Relaxed structures: Pb2TiSnO6

In Pb2TiSnO6, every Ti atom was replaced by Zr, Nb or Hf. Each began in the structure of Pb2TiSnO6, and the atoms and the lattice relaxed within its symmetry.

Pb2ZrSnO6 (Pmm2), unstable to distortion according to a learned potential, relaxed in PBE (VASP):
{"group": "Pmm2", "cell": {"a": 4.159, "b": 8.269, "c": 4.25}, "sites": [["O", "1a", 0, 0, 0.4881], ["O", "1b", 0, 0.5, 0.4867], ["O", "1c", 0.5, 0, 0.0262], ["O", "1d", 0.5, 0.5, 0.0309], ["O", "2h", 0.5, 0.2529, 0.4964], ["Pb", "2g", 0, 0.2535, 0.1231], ["Sn", "1d", 0.5, 0.5, 0.5509], ["Zr", "1c", 0.5, 0, 0.5586]]}

Pb2NbSnO6 (Pmm2), unstable to distortion according to a learned potential, relaxed in PBE (VASP):
{"group": "Pmm2", "cell": {"a": 3.964, "b": 8.073, "c": 5.126}, "sites": [["Nb", "1c", 0.5, 0, 0.5908], ["O", "1a", 0, 0, 0.5009], ["O", "1b", 0, 0.5, 0.4633], ["O", "1c", 0.5, 0, 0.9408], ["O", "1d", 0.5, 0.5, 0.0111], ["O", "2h", 0.5, 0.2311, 0.4652], ["Pb", "2g", 0, 0.2692, 0.1644], ["Sn", "1d", 0.5, 0.5, 0.6144]]}

Pb2HfSnO6 (Pmm2), unstable to distortion according to a learned potential, relaxed in PBE (VASP):
{"group": "Pmm2", "cell": {"a": 4.148, "b": 8.244, "c": 4.207}, "sites": [["Hf", "1c", 0.5, 0, 0.5529], ["O", "1a", 0, 0, 0.4963], ["O", "1b", 0, 0.5, 0.4887], ["O", "1c", 0.5, 0, 0.0285], ["O", "1d", 0.5, 0.5, 0.032], ["O", "2h", 0.5, 0.251, 0.4998], ["Pb", "2g", 0, 0.2518, 0.1171], ["Sn", "1d", 0.5, 0.5, 0.5481]]}

Pb2HfSnO6 (Pmm2), held on the lattice of Pb2TiSnO6, relaxed in PBE (VASP):
{"group": "Pmm2", "cell": {"a": 4.034, "b": 8.003, "c": 4.277}, "sites": [["Hf", "1c", 0.5, 0, 0.5662], ["O", "1a", 0, 0, 0.49], ["O", "1b", 0, 0.5, 0.4865], ["O", "1c", 0.5, 0, 0.0301], ["O", "1d", 0.5, 0.5, 0.0333], ["O", "2h", 0.5, 0.2513, 0.4959], ["Pb", "2g", 0, 0.2519, 0.1113], ["Sn", "1d", 0.5, 0.5, 0.5598]]}
